Computed properties of Mn3Co2IrGe6 (Cmmm)

This crystal was derived from MnCoGe2 (P6/mmm; itself made from FeGe by substitution) by replacing 33.3% of the Co by Ir in an ordered pattern.

Method
We optimised the atoms and lattice with plane-wave PBEsol, keeping the symmetry. We then ran r2SCAN on the result. For comparison we relaxed it with the machine-learned potential MACE-MPA-0.

Computing times, on virtual CPUs of a shared Intel Xeon (Granite Rapids) server
Method | k-points | One run
PBEsol | 7×7×4 | 1.7 min on 6 CPUs
r2SCAN | 7×7×4 | 6.6 min on 4 CPUs
MACE-MPA-0 | n/a | under 1 s on 1 CPU
One run is the wall time to compute the 12-atom cell from scratch, at fixed geometry with those k-points, plus any analysis of its bands, orbitals and charges, which differs between methods.

A machine-learned potential finds that this structure, once disturbed, distorts and gains at least 15 meV per atom. The formation energy's elemental references include antiferromagnetic fcc Mn. Bulk Mn3Co2IrGe6 was computed with parallel spins. At its relaxed geometry under PBEsol, the lower of two antiparallel starts ends within 15 meV per magnetic atom, so the true order is left open.

Structure
The crystal is orthorhombic (Cmmm). Its primitive cell in extended XYZ format, in Å:
12
Lattice="5.0185 0 0 -2.5093 4.4184 0 0 0 7.8721" pbc="T T T"
Mn 2.509 0 3.936
Mn 1.255 2.209 3.936
Mn -1.255 2.209 3.936
Ir 2.509 0 0
Co 1.255 2.209 0
Co -1.255 2.209 0
Ge 0 0 0
Ge 0 2.867 1.957
Ge 2.509 1.551 1.957
Ge 0 0 3.936
Ge 0 2.867 5.915
Ge 2.509 1.551 5.915

Properties
Property | PBEsol | MACE-MPA-0 | r2SCAN
Formation energy (eV/atom) | −0.193 | −0.180 | n/a
Spin moment per atom (μB) | 0.44 | n/a | 0.51
Volume per atom (Å³) | 14.55 | 14.97 | n/a
Bulk modulus (GPa) | n/a | 141 | n/a

It has no band gap in PBEsol, and the states at the Fermi level are mainly Mn d and Co d.

Stability
At 0 K, MACE-MPA-0 finds it unstable, with imaginary vibration at the zone centre (down to 109i cm⁻¹).